Relaxed structures: Na3MoO3F3

Biaxial strain was applied to Na3MoO3F3 in the (0001) plane. Positive strain is tensile. The atoms and the rest of the lattice relaxed, so that the only stress is the imposed one.

Na3MoO3F3 (R3), -1.5% biaxial strain in the (0001) plane, relaxed in r2SCAN:
{"group": "R3", "cell": {"a": 5.507, "c": 14.747}, "sites": [["F", "9b", 0.0258, 0.7444, 0.3687], ["Mo", "3a", 0, 0, 0.2662], ["Na", "3a", 0, 0, 0.4894], ["Na", "3a", 0, 0, 0.7761], ["Na", "3a", 0, 0, 0.9922], ["O", "9b", 0.0689, 0.359, 0.883]]}

Na3MoO3F3 (R3), -1.5% biaxial strain in the (0001) plane, relaxed in PBEsol:
{"group": "R3", "cell": {"a": 5.53, "c": 14.806}, "sites": [["F", "9b", 0.0794, 0.6927, 0.2985], ["Mo", "3a", 0, 0, 0.7333], ["Na", "3a", 0, 0, 0.008], ["Na", "3a", 0, 0, 0.2242], ["Na", "3a", 0, 0, 0.5094], ["O", "9b", 0.0266, 0.4038, 0.4502]]}

Na3MoO3F3 (R3), -3% biaxial strain in the (0001) plane, relaxed in r2SCAN:
{"group": "R3", "cell": {"a": 5.423, "c": 14.964}, "sites": [["F", "9b", 0.0272, 0.7428, 0.3683], ["Mo", "3a", 0, 0, 0.2668], ["Na", "3a", 0, 0, 0.4871], ["Na", "3a", 0, 0, 0.7775], ["Na", "3a", 0, 0, 0.9911], ["O", "9b", 0.0644, 0.3558, 0.8839]]}

Na3MoO3F3 (R3), -3% biaxial strain in the (0001) plane, relaxed in PBEsol:
{"group": "R3", "cell": {"a": 5.446, "c": 15.017}, "sites": [["F", "9b", 0.0779, 0.6942, 0.2989], ["Mo", "3a", 0, 0, 0.7327], ["Na", "3a", 0, 0, 0.0091], ["Na", "3a", 0, 0, 0.2228], ["Na", "3a", 0, 0, 0.5117], ["O", "9b", 0.0232, 0.3994, 0.4493]]}

Na3MoO3F3 (R3), -4.5% biaxial strain in the (0001) plane, relaxed in r2SCAN:
{"group": "R3", "cell": {"a": 5.339, "c": 15.192}, "sites": [["F", "9b", 0.075, 0.6961, 0.2988], ["Mo", "3a", 0, 0, 0.7327], ["Na", "3a", 0, 0, 0.0097], ["Na", "3a", 0, 0, 0.221], ["Na", "3a", 0, 0, 0.5154], ["O", "9b", 0.0195, 0.3927, 0.4485]]}

Na3MoO3F3 (R3), -4.5% biaxial strain in the (0001) plane, relaxed in PBEsol:
{"group": "R3", "cell": {"a": 5.362, "c": 15.236}, "sites": [["F", "9b", 0.0767, 0.6964, 0.2994], ["Mo", "3a", 0, 0, 0.7322], ["Na", "3a", 0, 0, 0.0098], ["Na", "3a", 0, 0, 0.2213], ["Na", "3a", 0, 0, 0.5141], ["O", "9b", 0.0201, 0.3947, 0.4484]]}

Na3MoO3F3 (R3), -4.5% biaxial strain in the (0001) plane, other dimensions held, relaxed in r2SCAN:
{"group": "R3", "cell": {"a": 5.339, "c": 14.542}, "sites": [["F", "9b", 0.0747, 0.6953, 0.2975], ["Mo", "3a", 0, 0, 0.7342], ["Na", "3a", 0, 0, 0.007], ["Na", "3a", 0, 0, 0.2221], ["Na", "3a", 0, 0, 0.5117], ["O", "9b", 0.0175, 0.3942, 0.4511]]}

Na3MoO3F3 (R3), -4.5% biaxial strain in the (0001) plane, other dimensions held, relaxed in PBEsol:
{"group": "R3", "cell": {"a": 5.362, "c": 14.609}, "sites": [["F", "9b", 0.0765, 0.6957, 0.298], ["Mo", "3a", 0, 0, 0.7337], ["Na", "3a", 0, 0, 0.007], ["Na", "3a", 0, 0, 0.2224], ["Na", "3a", 0, 0, 0.5105], ["O", "9b", 0.0182, 0.3961, 0.4511]]}
